Relaxed structures: CdSn3O4

In a sheet of CdSn3O4, every Cd atom was replaced by Mg or Zn. Each began in the structure of CdSn3O4, and the atoms and the in-plane lattice relaxed within its symmetry.

A sheet of CdSn3O4, relaxed in PBE (VASP):
8
Lattice="7.4254 0 0 0 4.2494 0 0 0 15.3054" pbc="T T F"
Sn 0 2.125 6.477
Cd 3.713 2.125 6.964
O 0 0 7.418
O 3.713 0 7.591
O 1.672 2.125 7.843
O 5.753 2.125 7.843
Sn 1.756 0 8.776
Sn 5.669 0 8.776

A sheet of MgSn3O4, relaxed in PBE (VASP):
8
Lattice="7.7429 0 0 0 3.8913 0 0 0 15.2404" pbc="T T F"
Sn 0 1.946 6.36
Mg 3.871 1.946 7.319
O 0 0 7.467
O 1.884 1.946 7.586
O 5.859 1.946 7.586
O 3.871 0 7.785
Sn 1.823 0 8.759
Sn 5.92 0 8.759

A sheet of ZnSn3O4, relaxed in PBE (VASP):
8
Lattice="7.4377 0 0 0 4.0553 0 0 0 15.2455" pbc="T T F"
Sn 0 2.028 6.367
Zn 3.719 2.028 7.265
O 0 0 7.406
O 3.719 0 7.676
O 1.785 2.028 7.695
O 5.652 2.028 7.695
Sn 1.759 0 8.769
Sn 5.679 0 8.769

A sheet of ZnSn3O4, held on the lattice of CdSn3O4, relaxed in PBE (VASP):
8
Lattice="7.4254 0 0 0 4.2494 0 0 0 15.3054" pbc="T T F"
Sn 0 2.125 6.413
Zn 3.713 2.125 7.316
O 0 0 7.382
O 3.713 0 7.629
O 1.79 2.125 7.739
O 5.635 2.125 7.739
Sn 1.769 0 8.735
Sn 5.657 0 8.735
